Computed properties of ZrTaBSn (P3m1)

ZrTaBSn was derived from ZrTaCSn (P-3m1) by rearranging the Zr and Ta atoms into a pattern of space group P3m1, then replacing C by B.

How was it computed?
The geometry is from r2SCAN (VASP, 520 eV cutoff) under symmetry constraints. Values from PBEsol (GPAW) and the machine-learned potential PET-MAD-S 1.6 follow a separate relaxation.

Computing times, on virtual CPUs of a shared Intel Xeon server
Method | k-points | One run
r2SCAN (VASP) | 11×11×1 | not given
PBEsol (GPAW) | 11×11×1 | 2 min on 8 CPUs
OFR2 (VASP) | 11×11×1 | not given
PET-MAD-S 1.6 | n/a | under 1 s on 1 CPU
One run is the wall time to compute the 16-atom cell from scratch, at fixed geometry with those k-points, plus any analysis of its bands, orbitals and charges, which differs between methods.

The density of states is a broadened average over interpolated bands, and can be 20% or more from the value at the Fermi level itself.

Where are the atoms?
The crystal is trigonal (P3m1). Its primitive cell in fractional coordinates:
a, b, c = 3.377, 3.377, 28.678 Å; α, β, γ = 90°, 90°, 120°
B 0 0 0.9967
B 0 0 0.4968
B 0 0 0.2469
B 0 0 0.7597
Zr 0.3333 0.6667 0.0439
Zr 0.3333 0.6667 0.5423
Zr 0.6667 0.3333 0.4508
Zr 0.3333 0.6667 0.7128
Ta 0.6667 0.3333 0.9563
Ta 0.3333 0.6667 0.207
Ta 0.6667 0.3333 0.2867
Ta 0.6667 0.3333 0.8
Sn 0.3333 0.6667 0.3663
Sn 0.3333 0.6667 0.8782
Sn 0.6667 0.3333 0.1278
Sn 0.6667 0.3333 0.6278

What does the calculation predict?
Method | Formation energy (eV/atom) | Volume per atom (Å³) | Bulk modulus (GPa) | Density of states within 0.4 eV of E_F (states/eV per atom)
r2SCAN | −0.544 | 17.70 | n/a | 0.38
PBEsol | −0.556 | 17.22 | n/a | 0.40
PET-MAD-S 1.6 | −0.538 | 17.69 | 121 | n/a

It has no band gap in r2SCAN, and the states at the Fermi level are mainly Ta d and Zr d.

What is known of its stability?
At 0 K, PET-MAD-S 1.6 finds no imaginary vibration in a supercell of 64 atoms.